BaPdF5 (Immm)

BaPdF5 was built from CaPdF5 (Immm) by replacing Ca by Ba.

VASP relaxed the cell in r2SCAN, with PBE PAW potentials (F, Pd, Ba_sv_GW), a 520 eV cutoff, Gaussian smearing of 0.1 eV. A copy was also relaxed with PBEsol (VASP).

Computing times, on virtual CPUs of a shared AMD EPYC server
Method | k-points | One run
r2SCAN (VASP) | 11×11×11 | not given
r2SCAN (GPAW) | 11×11×11 | 24 min on 8 CPUs
PBEsol (VASP) | 11×11×11 | not given
PBEsol+DMFT (w2dynamics) | 10×10×10 | not given
One run is the wall time to compute the 7-atom cell from scratch, at fixed geometry with those k-points, plus any analysis of its bands, orbitals and charges, which differs between methods. DMFT's k-points and times are for primitive cells, which can have fewer atoms, and one run covers its bands and all the iterations of its loop.

A machine-learned potential finds that this structure, once disturbed, distorts and gains at least 10 meV per atom. The density of states is a broadened average over interpolated bands, and can be 20% or more from the value at the Fermi level itself.

Property | r2SCAN | PBEsol
Formation energy (eV/atom) | −2.655 | −2.432
Volume per atom (Å³) | 18.81 | 18.44
Density of states at E_F (states/eV per atom) | 0.09 | 0.09

It has no band gap in r2SCAN, and the states at the Fermi level are mainly Pd d and F p. The machine-learned potential SevenNet-0 has no result, as it relaxes the crystal to another structure. Dynamical mean-field theory (PBEsol+DMFT in w2dynamics; U = 5.2 eV and J = 0.7 eV on Pd d; a static U of 12 eV on F p) describes the paramagnet at 600 K. Such results depend on U and J, and a gap is typically 0.6 eV off. The paramagnet is an insulator, whose states are 75% Pd d just below the gap and 74% just above. It has a gap of about 0.7 eV and unscreened d moments of up to 0.9 μB.

{"space_group": "Immm (No. 71)", "abc_angstrom": [4.39, 6.715, 8.933], "angles": [90, 90, 90], "sites": [["F", "2d", 0, 0.5, 0], ["F", "4h", 0.5, 0.2076, 0], ["F", "4i", 0, 0, 0.2832], ["Ba", "2a", 0, 0, 0], ["Pd", "2c", 0, 0, 0.5]]}